Relaxed structures: HfZr3O8

The amount of La in HfZr3O8 was varied, by putting it in place of one Zr atom (site 1 of 2) in cells of 48 and 24 atoms. In each cell the atoms and the lattice relaxed.

La substituting for Zr (site 1 of 2) in HfZr3O8 (P-4m2), 8.33% La, spin-polarized, relaxed in PBEsol (VASP):
{"group": "I-4m2", "cell": {"a": 7.21, "c": 20.813}, "sites": [["Hf", "2c", 0, 0.5, 0.25], ["Hf", "2d", 0, 0.5, 0.75], ["Hf", "4e", 0, 0, 0.2505], ["La", "2a", 0, 0, 0], ["O", "8i", 0, 0.2231, 0.5763], ["O", "8i", 0, 0.2355, 0.8207], ["O", "8i", 0, 0.2379, 0.3237], ["O", "8i", 0, 0.2543, 0.0774], ["O", "8i", 0, 0.2556, 0.2014], ["O", "8i", 0, 0.2564, 0.4505], ["O", "8i", 0, 0.2584, 0.6991], ["O", "8i", 0, 0.2785, 0.9407], ["Zr", "2b", 0, 0, 0.5], ["Zr", "4f", 0, 0.5, 0.0016], ["Zr", "16j", 0.2475, 0.2512, 0.627]]}

La substituting for Zr (site 1 of 2) in HfZr3O8 (P-4m2), 16.7% La, spin-polarized, relaxed in PBEsol (VASP):
{"group": "I-42m", "cell": {"a": 5.126, "c": 21.056}, "sites": [["Hf", "4e", 0, 0, 0.247], ["La", "2a", 0, 0, 0], ["O", "8i", 0.2235, 0.2235, 0.4428], ["O", "8i", 0.2388, 0.2388, 0.8223], ["O", "8i", 0.2402, 0.2402, 0.0793], ["O", "8i", 0.244, 0.244, 0.7016], ["Zr", "2b", 0, 0, 0.5], ["Zr", "8h", 0, 0.5, 0.1282]]}
